Relaxed structures: La2NiTi3O10

Biaxial strain was applied to La2NiTi3O10 in the (110) plane. Positive strain is tensile. Indices refer to the conventional cell of the ordered crystal (I-4m2). The atoms and the rest of the lattice relaxed, so that the only stress is the imposed one.

La2NiTi3O10 (I-4m2), unstable to distortion according to a learned potential, relaxed in PBEsol (VASP):
{"group": "I-4m2", "cell": {"a": 3.787, "c": 25.797}, "sites": [["La", "4e", 0, 0, 0.4167], ["Ni", "2c", 0, 0.5, 0.25], ["O", "4e", 0, 0, 0.075], ["O", "4e", 0, 0, 0.2351], ["O", "4f", 0, 0.5, 0.0004], ["O", "4f", 0, 0.5, 0.1469], ["O", "4f", 0, 0.5, 0.6465], ["Ti", "2a", 0, 0, 0], ["Ti", "4e", 0, 0, 0.1645]]}

La2NiTi3O10 (I-4m2), -1.5% biaxial strain in the (110) plane, relaxed in PBEsol (VASP):
{"group": "F222", "cell": {"a": 5.274, "b": 5.413, "c": 25.415}, "sites": [["La", "8g", 0, 0, 0.4164], ["Ni", "4d", 0.25, 0.25, 0.75], ["O", "8g", 0, 0, 0.0757], ["O", "8g", 0, 0, 0.2367], ["O", "8h", 0.25, 0.25, 0.1474], ["O", "8h", 0.25, 0.25, 0.5004], ["O", "8h", 0.25, 0.25, 0.6477], ["Ti", "4a", 0, 0, 0], ["Ti", "8g", 0, 0, 0.1654]]}

La2NiTi3O10 (I-4m2), +1.5% biaxial strain in the (110) plane, relaxed in PBEsol (VASP):
{"group": "F222", "cell": {"a": 5.3, "b": 5.435, "c": 26.189}, "sites": [["La", "8g", 0, 0, 0.417], ["Ni", "4c", 0.25, 0.25, 0.25], ["O", "8g", 0, 0, 0.0744], ["O", "8g", 0, 0, 0.2335], ["O", "8h", 0.25, 0.25, 0.0005], ["O", "8h", 0.25, 0.25, 0.1462], ["O", "8h", 0.25, 0.25, 0.6456], ["Ti", "4a", 0, 0, 0], ["Ti", "8g", 0, 0, 0.1638]]}

La2NiTi3O10 (I-4m2), +3% biaxial strain in the (110) plane, relaxed in PBEsol (VASP):
{"group": "F222", "cell": {"a": 5.248, "b": 5.515, "c": 26.576}, "sites": [["La", "8g", 0, 0, 0.4172], ["Ni", "4c", 0.25, 0.25, 0.25], ["O", "8g", 0, 0, 0.0737], ["O", "8g", 0, 0, 0.232], ["O", "8h", 0.25, 0.25, 0.0007], ["O", "8h", 0.25, 0.25, 0.1457], ["O", "8h", 0.25, 0.25, 0.6448], ["Ti", "4a", 0, 0, 0], ["Ti", "8g", 0, 0, 0.1631]]}

La2NiTi3O10 (I-4m2), +3% biaxial strain in the (110) plane, other dimensions held, relaxed in PBEsol (VASP):
{"group": "F222", "cell": {"a": 5.355, "b": 5.515, "c": 26.576}, "sites": [["La", "8g", 0, 0, 0.4174], ["Ni", "4c", 0.25, 0.25, 0.25], ["O", "8g", 0, 0, 0.0736], ["O", "8g", 0, 0, 0.231], ["O", "8h", 0.25, 0.25, 0.0006], ["O", "8h", 0.25, 0.25, 0.1453], ["O", "8h", 0.25, 0.25, 0.6441], ["Ti", "4a", 0, 0, 0], ["Ti", "8g", 0, 0, 0.162]]}
